Crystal record: TaVRe2 (P2/m)

This crystal was built from TaNbRe2 (P2/m; itself made from TaRe by substitution) by replacing Nb by V.

How was it computed?
PBE: plane-wave DFT (GPAW), gave the structure
PET-MAD-S 1.6: machine-learned potential, relaxed for itself

Computing times, on virtual CPUs of a shared server
Method | k-points | One run
PBE (GPAW) | 14×9×8 | 2.5 min on 8 CPUs
r2SCAN (VASP) | 14×9×8 | not given
PET-MAD-S 1.6 | n/a | under 1 s on 1 CPU
One run is the wall time to compute the 4-atom cell from scratch, at fixed geometry with those k-points, plus any analysis of its bands, orbitals and charges, which differs between methods.

The density of states is a broadened average over interpolated bands, and can be 20% or more from the value at the Fermi level itself. The Fermi velocity is from interpolated bands, which at times puts it 10 to 20% too low.

Where are the atoms?
Monoclinic, P2/m (No. 10), with a = 2.736 Å, b = 4.379 Å, c = 5.182 Å, β = 99.4°
V 1f (0, 1/2, 1/2)
Ta 1e (1/2, 1/2, 0)
Re 2m (0.246, 0, 0.258)

What is known of its stability?
At 0 K, PET-MAD-S 1.6 finds no imaginary vibration in a supercell of 64 atoms.

What does the calculation predict?
Property | PBE | PET-MAD-S 1.6
Formation energy (eV/atom) | −0.198 | −0.252
Volume per atom (Å³) | 15.31 | 15.07
Bulk modulus (GPa) | n/a | 200
Density of states at E_F (states/eV per atom) | 0.58 | n/a
Mean Fermi velocity (10⁵ m/s) | 5.4 | n/a

It has no band gap in PBE, and the states at the Fermi level are mainly Re d and V d.